Relaxed structures: Au2ScInS4

In Au2ScInS4, every Sc atom was replaced by Al, Ga or Tl. Each began in the structure of Au2ScInS4, and the atoms and the lattice relaxed within its symmetry.

Au2ScInS4 (P2221), relaxed in PBEsol (VASP):
{"group": "P222_1", "cell": {"a": 5.982, "b": 11.388, "c": 5.362}, "sites": [["Au", "2c", 0, 0.3135, 0.25], ["Au", "2d", 0.5, 0.0514, 0.25], ["In", "2d", 0.5, 0.3932, 0.75], ["S", "2a", 0.1901, 0, 0], ["S", "2b", 0.2215, 0.5, 0], ["S", "4e", 0.2946, 0.2457, 0.497], ["Sc", "2c", 0, 0.1542, 0.75]]}

Au2AlInS4 (P2221), held on the lattice of Au2ScInS4, relaxed in PBEsol (VASP):
{"group": "P222_1", "cell": {"a": 5.983, "b": 11.388, "c": 5.361}, "sites": [["Al", "2c", 0, 0.1371, 0.75], ["Au", "2c", 0, 0.348, 0.25], ["Au", "2d", 0.5, 0.0563, 0.25], ["In", "2d", 0.5, 0.3737, 0.75], ["S", "2a", 0.1883, 0, 0], ["S", "2b", 0.2417, 0.5, 0], ["S", "4e", 0.252, 0.2343, 0.5121]]}
